Computed properties of Rb3LuBrCl5 (P1)

Rb3LuBrCl5 was modelled from Rb3LaCl6 (R-3) by replacing La by Lu, then replacing 16.7% of the Cl by Br in an ordered pattern.

We optimised the atoms and lattice with plane-wave r2SCAN in our DFT code. For comparison we relaxed it with the hybrid HSE06 (VASP) and PBEsol (our DFT code).

Computing times, on virtual CPUs of a shared AMD EPYC server
Method | k-points | One run
r2SCAN (our DFT code) | 4×4×4 | 2.2 min on 1 CPU
PBEsol (our DFT code) | 4×4×4 | 68 s on 1 CPU
r2SCAN+D4 (our DFT code) | 4×4×4 | 85 s on 1 CPU
HSE06 (VASP) | 2×2×2 | not given
One run is the wall time to compute the 10-atom cell from scratch, at fixed geometry with those k-points, plus any analysis of its bands, orbitals and charges, which differs between methods. Semilocal runs correct the energies, forces and stresses of HSE06 (VASP) for a coarse k-mesh, and a single run's time leaves them out.

The formation energy's elemental references include the Br2 molecule. The HSE06 k-mesh is coarse, which can put its gap about 0.05 eV off.

The crystal is triclinic (P1). Its primitive cell in POSCAR format:
Rb3LuBrCl5
1.0
3.8864 2.4917 6.1388
-4.2523 2.6192 6.3254
-0.0705 -4.4744 5.9959
Br Cl Rb Lu
1 5 3 1
Direct
0.6233 0.8179 0.255
0.3833 0.1879 0.7286
0.3038 0.6426 0.8107
0.6935 0.3535 0.1906
0.8249 0.3227 0.6229
0.1698 0.6695 0.387
0.0138 0.0034 0.9969
0.2651 0.2853 0.2468
0.7242 0.7248 0.7567
0.4981 0.4922 0.5048

Lu has 1 Br at 2.79 and 5 Cl at 2.58 to 2.59 Å.

Property | r2SCAN | HSE06 | PBEsol
Band gap (eV) | 5.44 | 5.99 | 4.79
Formation energy (eV/atom) | −2.386 | −2.224 | −2.131
Volume per atom (Å³) | 35.14 | 36.32 | 34.34
Mean static permittivity | 6.5 | n/a | 6.8
Bulk modulus (GPa) | n/a | n/a | 14
Harmonic-mean electron mass (m_e) | 0.453 | n/a | 0.425
Long-wavelength refractive index | 1.56 | n/a | 1.61
Shear modulus (GPa) | n/a | n/a | 5
Debye temperature from elasticity (K) | n/a | n/a | 128

In r2SCAN the gap is nearly direct; the valence edge is mainly Br p and Cl p.

At 0 K, r2SCAN finds no imaginary vibration at the zone centre.